Relaxed structures: TlGaPAs

The amount of C in strained TlGaPAs was varied, by putting it in place of one P atom in cells of 32 and 16 atoms. In each cell the atoms and the lattice normal to the strained plane relaxed.

TlGaPAs (Pmm2), under -0.75% of biaxial strain in the (001) plane ({001} on the underlying tetragonal axes), relaxed in PBEsol (VASP):
{"group": "Pmm2", "cell": {"a": 4.05, "b": 4.092, "c": 5.93}, "sites": [["As", "1b", 0, 0.5, 0.2224], ["Ga", "1a", 0, 0, 0.992], ["P", "1c", 0.5, 0, 0.7757], ["Tl", "1d", 0.5, 0.5, 0.5099]]}

C substituting for P in TlGaPAs (Pmm2), under -0.75% of biaxial strain in the (001) plane ({001} on the underlying tetragonal axes), 12.5% C, relaxed in PBEsol (VASP):
{"group": "Fmm2", "cell": {"a": 16.202, "b": 16.367, "c": 11.658}, "sites": [["As", "16e", 0.1208, 0.1242, 0.2392], ["As", "16e", 0.1239, 0.1224, 0.7324], ["C", "4a", 0, 0, 0.516], ["Ga", "8d", 0.1066, 0, 0.607], ["Ga", "8d", 0.1278, 0, 0.121], ["Ga", "16e", 0.124, 0.2498, 0.1222], ["P", "4a", 0, 0, 0.0121], ["P", "8b", 0.25, 0.25, 0.012], ["P", "8c", 0, 0.2467, 0.5113], ["P", "8d", 0.244, 0, 0.5148], ["Tl", "8c", 0, 0.1094, 0.3968], ["Tl", "8c", 0, 0.1272, 0.8799], ["Tl", "16e", 0.2499, 0.1233, 0.3778]]}

C substituting for P in TlGaPAs (Pmm2), under -0.75% of biaxial strain in the (001) plane ({001} on the underlying tetragonal axes), 25% C, relaxed in PBEsol (VASP):
16
Lattice="-8.101 0 0 0 8.1834 0 4.0505 4.0917 -5.7223" pbc="T T T"
As -4.097 6.166 -4.46
As 0.047 6.166 -4.46
As -4.097 10.201 -4.46
As 0.047 10.201 -4.46
Tl -2.025 2.1 -2.826
Tl -2.025 6.084 -2.826
Tl -6.076 2.265 -2.632
Tl -6.076 5.918 -2.632
C -6.076 4.092 -1.251
P -6.076 8.183 -1.334
P -2.025 8.183 -1.311
P -2.025 4.092 -1.218
Ga -7.838 4.092 -0.187
Ga -4.314 4.092 -0.187
Ga -4.071 8.183 -0.046
Ga 0.02 8.183 -0.046
